Relaxed structures: Rh4Co4Hg4Al3Ga

Hydrostatic pressure was applied to Rh4Co4Hg4Al3Ga. The atoms and the lattice relaxed at each pressure.

Rh4Co4Hg4Al3Ga (P-43m), at 1.5 GPa, spin-polarized, relaxed in PBEsol (VASP):
{"group": "P-43m", "cell": {"a": 6.088}, "sites": [["Al", "3d", 0, 0, 0.5], ["Co", "4e", 0.2507, 0.2507, 0.7493], ["Ga", "1b", 0.5, 0.5, 0.5], ["Hg", "1a", 0, 0, 0], ["Hg", "3c", 0, 0.5, 0.5], ["Rh", "4e", 0.2498, 0.2498, 0.2498]]}

Rh4Co4Hg4Al3Ga (P-43m), at 3 GPa, spin-polarized, relaxed in PBEsol (VASP):
{"group": "P-43m", "cell": {"a": 6.073}, "sites": [["Al", "3d", 0, 0, 0.5], ["Co", "4e", 0.2507, 0.2507, 0.7493], ["Ga", "1b", 0.5, 0.5, 0.5], ["Hg", "1a", 0, 0, 0], ["Hg", "3c", 0, 0.5, 0.5], ["Rh", "4e", 0.2498, 0.2498, 0.2498]]}

Rh4Co4Hg4Al3Ga (P-43m), at 6 GPa, spin-polarized, relaxed in PBEsol (VASP):
{"group": "P-43m", "cell": {"a": 6.043}, "sites": [["Al", "3d", 0, 0, 0.5], ["Co", "4e", 0.2507, 0.2507, 0.7493], ["Ga", "1b", 0.5, 0.5, 0.5], ["Hg", "1a", 0, 0, 0], ["Hg", "3c", 0, 0.5, 0.5], ["Rh", "4e", 0.2498, 0.2498, 0.2498]]}
